Relaxed structures: Ta2Mn3Au

In Ta2Mn3Au, a fraction x of the Au atoms was replaced by Ni. Every composition used one cell of 12 atoms with 2 of these sites, and the atoms and the lattice relaxed.

Ta2Mn3Au (P63/mmc), relaxed in r2SCAN:
{"group": "P6_3/mmc", "cell": {"a": 4.816, "c": 8.313}, "sites": [["Au", "2a", 0, 0, 0], ["Mn", "6h", 0.1805, 0.3609, 0.75], ["Ta", "4f", "1/3", "2/3", 0.0742]]}

Ta2Mn3Au (P63/mmc), relaxed in HSEsol:
{"group": "P6_3/mmc", "cell": {"a": 4.706, "c": 8.512}, "sites": [["Au", "2a", 0, 0, 0], ["Mn", "6h", 0.176, 0.352, 0.75], ["Ta", "4f", "1/3", "2/3", 0.0835]]}

Ta4Mn6NiAu (P-3m1), relaxed in PBEsol:
{"group": "P-3m1", "cell": {"a": 4.743, "c": 8.106}, "sites": [["Au", "1b", 0, 0, 0.5], ["Mn", "6i", 0.1761, 0.3522, 0.758], ["Ni", "1a", 0, 0, 0], ["Ta", "2d", "1/3", "2/3", 0.0661], ["Ta", "2d", "1/3", "2/3", 0.4248]]}

Ta4Mn6NiAu (P-3m1), relaxed in HSE06:
{"group": "P-3m1", "cell": {"a": 4.67, "c": 8.499}, "sites": [["Au", "1b", 0, 0, 0.5], ["Mn", "6i", 0.1726, 0.3451, 0.7594], ["Ni", "1a", 0, 0, 0], ["Ta", "2d", "1/3", "2/3", 0.0736], ["Ta", "2d", "1/3", "2/3", 0.4083]]}

Ta4Mn6NiAu (P-3m1), relaxed in HSEsol:
{"group": "P-3m1", "cell": {"a": 4.64, "c": 8.395}, "sites": [["Au", "1b", 0, 0, 0.5], ["Mn", "6i", 0.1729, 0.3458, 0.7593], ["Ni", "1a", 0, 0, 0], ["Ta", "2d", "1/3", "2/3", 0.0727], ["Ta", "2d", "1/3", "2/3", 0.41]]}

Ta2Mn3Ni (P63/mmc), relaxed in PBEsol:
{"group": "P6_3/mmc", "cell": {"a": 4.68, "c": 7.964}, "sites": [["Mn", "6h", 0.1724, 0.3447, 0.75], ["Ni", "2a", 0, 0, 0], ["Ta", "4f", "1/3", "2/3", 0.0679]]}

Ta2Mn3Ni (P63/mmc), relaxed in HSE06:
{"group": "P6_3/mmc", "cell": {"a": 4.631, "c": 8.201}, "sites": [["Mn", "6h", 0.1712, 0.3424, 0.75], ["Ni", "2a", 0, 0, 0], ["Ta", "4f", "1/3", "2/3", 0.0754]]}

Ta2Mn3Ni (P63/mmc), relaxed in HSEsol:
{"group": "P6_3/mmc", "cell": {"a": 4.603, "c": 8.097}, "sites": [["Mn", "6h", 0.1716, 0.3432, 0.75], ["Ni", "2a", 0, 0, 0], ["Ta", "4f", "1/3", "2/3", 0.0738]]}
